Relaxed structures: KNbO3

One point defect at a time was put into KNbO3: C interstitial; F interstitial. The perfect cell has 30 atoms. Its lattice was held, and the atoms relaxed.

KNbO3 (Amm2), relaxed in r2SCAN+D3(BJ):
{"group": "Amm2", "cell": {"a": 3.96, "b": 5.688, "c": 5.71}, "sites": [["K", "2a", 0, 0, 0.0041], ["Nb", "2b", 0.5, 0, 0.518], ["O", "2a", 0, 0, 0.4834], ["O", "4e", 0.5, 0.2473, 0.7357]]}

A neutral C interstitial in KNbO3 (Amm2), 30-atom cell, relaxed in HSE06:
31
Lattice="3.9439 0 -5.7533 3.9439 0 5.7533 0 -8.5788 -2.8767" pbc="T T T"
O 3.845 -8.549 -5.916
K 3.923 -5.699 -5.795
O 3.83 -2.775 -5.836
Nb 5.867 -8.552 -5.726
Nb 1.918 -8.527 -5.629
O 1.894 -7.125 -4.432
O 5.845 -7.134 -4.407
O 3.878 -5.643 -3.024
K 3.799 -8.427 -2.949
Nb 5.88 -5.737 -2.871
K 3.998 -2.877 -2.855
Nb 1.94 -5.602 -2.845
O 5.849 -1.367 -1.703
O 1.897 -7.026 -1.584
O 1.904 -4.204 -1.6
O 5.841 -4.205 -1.593
O 5.844 -6.923 -1.512
O 1.888 -1.291 -1.398
O 3.887 -8.549 -0.17
Nb 5.887 -3.005 -0.058
O 3.898 -2.76 -0.078
K 3.852 -5.699 -0.042
Nb 1.953 -2.755 0.065
C 5.833 -1.075 1.01
O 5.833 -4.429 1.232
O 1.898 -4.175 1.275
O 1.896 -1.382 1.328
O 5.876 -1.965 1.862
O 3.851 -5.642 2.734
K 3.964 -8.44 2.815
K 3.791 -2.879 2.906

A neutral C interstitial in KNbO3 (Amm2), 30-atom cell, relaxed in PBEsol:
31
Lattice="3.9617 0 -5.7028 3.9617 0 5.7028 0 -8.5267 -2.8514" pbc="T T T"
O 3.851 -8.483 -5.842
K 3.944 -5.664 -5.762
O 3.847 -2.745 -5.76
Nb 1.942 -8.442 -5.614
O 5.868 -7.093 -4.344
O 1.889 -7.045 -4.344
K 3.816 -8.388 -2.951
O 3.884 -5.603 -2.969
Nb 5.92 -5.732 -2.91
Nb 1.958 -5.595 -2.852
K 4.027 -2.876 -2.872
Nb 5.913 -0.024 -2.893
O 5.872 -1.396 -1.663
O 5.86 -4.168 -1.582
O 1.901 -7.006 -1.53
O 5.866 -6.885 -1.463
O 1.908 -4.149 -1.55
O 1.89 -1.286 -1.358
O 3.91 -8.498 -0.154
K 3.877 -5.667 -0.059
Nb 5.916 -2.98 -0.102
Nb 1.965 -2.772 -0.015
O 3.915 -2.729 -0.045
C 5.839 -1.036 0.993
O 5.852 -4.372 1.245
O 1.902 -4.181 1.286
O 1.893 -1.36 1.339
O 5.919 -1.891 1.886
O 3.877 -5.601 2.739
K 3.983 -8.409 2.772
K 3.81 -2.879 2.841

A neutral C interstitial in KNbO3 (Amm2), 30-atom cell, relaxed in r2SCAN:
31
Lattice="3.9648 0 -5.7433 3.9648 0 5.7433 0 -8.5722 -2.8717" pbc="T T T"
O 3.861 -8.534 -5.894
K 3.943 -5.695 -5.797
O 3.852 -2.765 -5.81
Nb 1.936 -8.503 -5.637
O 1.9 -7.096 -4.395
O 5.874 -7.128 -4.384
K 3.818 -8.429 -2.961
O 3.891 -5.633 -3.004
Nb 5.918 -5.757 -2.91
Nb 1.954 -5.613 -2.853
K 4.021 -2.885 -2.875
Nb 5.907 -0.008 -2.885
O 5.879 -1.388 -1.688
O 1.905 -7.032 -1.559
O 1.912 -4.182 -1.576
O 5.869 -4.192 -1.592
O 5.873 -6.916 -1.491
O 1.895 -1.29 -1.376
O 3.909 -8.539 -0.161
K 3.877 -5.697 -0.053
Nb 5.918 -3.007 -0.085
O 3.917 -2.75 -0.061
Nb 1.964 -2.772 0.022
C 5.859 -1.059 1.008
O 5.86 -4.407 1.241
O 1.906 -4.19 1.284
O 1.902 -1.372 1.341
O 5.911 -1.922 1.89
O 3.877 -5.633 2.743
K 3.988 -8.445 2.797
K 3.813 -2.888 2.877

A neutral C interstitial in KNbO3 (Amm2), 30-atom cell, relaxed in r2SCAN+D3(BJ):
31
Lattice="3.9604 0 -5.7102 3.9604 0 5.7102 0 -8.5318 -2.8551" pbc="T T T"
O 3.855 -8.496 -5.857
K 3.94 -5.666 -5.767
O 3.848 -2.751 -5.768
Nb 1.935 -8.456 -5.615
O 1.896 -7.056 -4.361
O 5.866 -7.097 -4.354
O 3.885 -5.609 -2.979
K 3.815 -8.392 -2.95
Nb 5.915 -5.729 -2.899
K 4.016 -2.87 -2.867
Nb 5.903 -0.012 -2.88
Nb 1.955 -5.591 -2.847
O 5.871 -1.39 -1.673
O 1.908 -4.156 -1.563
O 5.861 -4.168 -1.586
O 1.902 -7.007 -1.54
O 5.865 -6.882 -1.468
O 1.892 -1.285 -1.363
O 3.907 -8.502 -0.158
K 3.873 -5.668 -0.057
Nb 5.912 -2.983 -0.092
O 3.914 -2.736 -0.053
Nb 1.962 -2.765 0.006
C 5.853 -1.045 0.997
O 5.852 -4.384 1.238
O 1.904 -4.182 1.281
O 1.898 -1.366 1.336
O 5.901 -1.904 1.884
O 3.874 -5.609 2.736
K 3.983 -8.408 2.775
K 3.808 -2.875 2.853

A neutral F interstitial in KNbO3 (Amm2), 30-atom cell, spin-polarized, relaxed in HSE06:
31
Lattice="3.9439 0 -5.7533 3.9439 0 5.7533 0 -8.5788 -2.8767" pbc="T T T"
O 3.954 -2.921 -5.958
K 3.932 -5.68 -5.808
Nb 2.081 -8.564 -5.695
K 4 -0.069 -5.666
O 2.028 -7.183 -4.477
O 5.511 -7.126 -4.4
O 3.895 -5.667 -3
O 3.924 -0.019 -2.996
K 3.952 -2.89 -2.893
Nb 5.952 -5.772 -2.821
Nb 2.023 -5.744 -2.804
O 1.997 -7.167 -1.594
O 5.845 -7.163 -1.556
O 5.892 -4.354 -1.614
O 1.958 -4.344 -1.582
O 1.923 -1.381 -1.611
O 5.941 -1.425 -1.634
O 3.936 -2.811 -0.16
K 3.996 -5.523 -0.103
K 3.946 -0.045 -0.128
Nb 1.976 -2.871 0.071
Nb 5.95 -2.872 0.057
O 3.413 -7.651 0.827
O 6.064 -1.5 1.244
O 1.983 -4.258 1.285
O 5.896 -4.27 1.283
O 1.898 -1.473 1.297
F 4.037 -0.584 2.246
O 3.903 -5.758 2.754
K 3.964 -2.993 2.858
Nb 2.049 -0.033 2.915

A neutral F interstitial in KNbO3 (Amm2), 30-atom cell, spin-polarized, relaxed in PBEsol:
31
Lattice="3.9617 0 -5.7028 3.9617 0 5.7028 0 -8.5267 -2.8514" pbc="T T T"
O 3.963 -2.914 -5.887
K 3.958 -5.653 -5.762
Nb 2.077 -8.506 -5.67
K 4.005 -0.059 -5.614
O 2.042 -7.109 -4.408
O 5.603 -7.068 -4.358
O 3.927 -5.633 -2.973
K 3.968 -2.865 -2.877
O 3.939 0.001 -2.938
Nb 2.023 -5.711 -2.822
Nb 5.97 -5.72 -2.822
O 2.003 -7.137 -1.568
O 1.974 -4.293 -1.553
O 5.915 -4.299 -1.571
O 1.908 -1.386 -1.575
O 5.963 -1.436 -1.596
O 5.848 -7.129 -1.518
K 3.971 -0.025 -0.16
K 4.001 -5.486 -0.112
O 3.95 -2.777 -0.138
Nb 1.981 -2.855 0.034
Nb 5.972 -2.844 0.036
O 3.501 -7.646 0.774
O 5.908 -4.26 1.294
O 1.993 -4.247 1.298
O 6.102 -1.463 1.265
O 1.878 -1.448 1.296
F 4.032 -0.643 2.179
O 3.925 -5.733 2.748
K 3.977 -2.996 2.836
Nb 2.075 -0.044 2.849

A neutral F interstitial in KNbO3 (Amm2), 30-atom cell, spin-polarized, relaxed in r2SCAN:
31
Lattice="3.9648 0 -5.7433 3.9648 0 5.7433 0 -8.5722 -2.8717" pbc="T T T"
O 3.968 -2.928 -5.937
K 3.957 -5.682 -5.801
Nb 2.081 -8.551 -5.694
K 4.012 -0.06 -5.649
O 2.047 -7.157 -4.452
O 5.582 -7.114 -4.394
O 3.923 -5.659 -2.998
O 3.939 -0.011 -2.973
K 3.971 -2.879 -2.893
Nb 5.979 -5.758 -2.828
Nb 2.032 -5.74 -2.82
O 2.012 -7.17 -1.584
O 1.972 -4.326 -1.572
O 5.921 -4.334 -1.597
O 1.911 -1.386 -1.596
O 5.974 -1.434 -1.619
O 5.856 -7.164 -1.541
K 4.007 -5.514 -0.107
O 3.952 -2.796 -0.15
K 3.97 -0.033 -0.148
Nb 5.979 -2.864 0.049
Nb 1.983 -2.868 0.054
O 3.49 -7.676 0.794
O 1.995 -4.264 1.295
O 5.916 -4.276 1.294
O 1.887 -1.463 1.302
O 6.102 -1.484 1.259
F 4.043 -0.625 2.209
O 3.926 -5.764 2.758
K 3.982 -3.002 2.854
Nb 2.074 -0.038 2.89

A neutral F interstitial in KNbO3 (Amm2), 30-atom cell, spin-polarized, relaxed in r2SCAN+D3(BJ):
31
Lattice="3.9604 0 -5.7102 3.9604 0 5.7102 0 -8.5318 -2.8551" pbc="T T T"
O 3.961 -2.918 -5.895
K 3.953 -5.657 -5.774
Nb 2.077 -8.512 -5.672
K 4.008 -0.06 -5.615
O 2.044 -7.117 -4.421
O 5.58 -7.077 -4.369
O 3.921 -5.63 -2.976
K 3.968 -2.864 -2.881
O 3.934 -0.011 -2.95
Nb 2.032 -5.711 -2.817
Nb 5.976 -5.726 -2.824
O 2.009 -7.14 -1.57
O 1.97 -4.298 -1.558
O 5.914 -4.306 -1.582
O 1.903 -1.385 -1.58
O 5.968 -1.431 -1.601
O 5.844 -7.134 -1.528
K 3.965 -0.029 -0.153
K 4.004 -5.488 -0.115
O 3.947 -2.779 -0.144
Nb 1.984 -2.855 0.042
Nb 5.974 -2.847 0.041
O 3.494 -7.641 0.789
O 1.994 -4.252 1.293
O 5.906 -4.261 1.292
O 1.88 -1.455 1.299
O 6.096 -1.471 1.261
F 4.033 -0.628 2.191
O 3.922 -5.738 2.75
K 3.977 -2.99 2.834
Nb 2.073 -0.036 2.865
